Relaxed structures: PtOTe

In PtOTe, every Te atom was replaced by S or Se. Each began in the structure of PtOTe, and the atoms and the lattice relaxed within its symmetry.

PtOTe (P3m1), unstable to distortion according to a learned potential, relaxed in rev-vdW-DF2 (VASP):
{"group": "P3m1", "cell": {"a": 3.663, "c": 4.265}, "sites": [["O", "1a", 0, 0, 0.7759], ["Pt", "1b", "1/3", "2/3", 0.5344], ["Te", "1c", "2/3", "1/3", 0.1897]]}

PtOS (P3m1), relaxed in rev-vdW-DF2 (VASP):
{"group": "P3m1", "cell": {"a": 3.371, "c": 4.334}, "sites": [["O", "1a", 0, 0, 0.7465], ["Pt", "1b", "1/3", "2/3", 0.5162], ["S", "1c", "2/3", "1/3", 0.2373]]}

PtOSe (P3m1), relaxed in rev-vdW-DF2 (VASP):
{"group": "P3m1", "cell": {"a": 3.475, "c": 4.327}, "sites": [["O", "1a", 0, 0, 0.7567], ["Pt", "1b", "1/3", "2/3", 0.5258], ["Se", "1c", "2/3", "1/3", 0.2175]]}

PtOSe (P3m1), held on the lattice of PtOTe, relaxed in rev-vdW-DF2 (VASP):
{"group": "P3m1", "cell": {"a": 3.663, "c": 4.265}, "sites": [["O", "1a", 0, 0, 0.7364], ["Pt", "1b", "1/3", "2/3", 0.5258], ["Se", "1c", "2/3", "1/3", 0.2378]]}
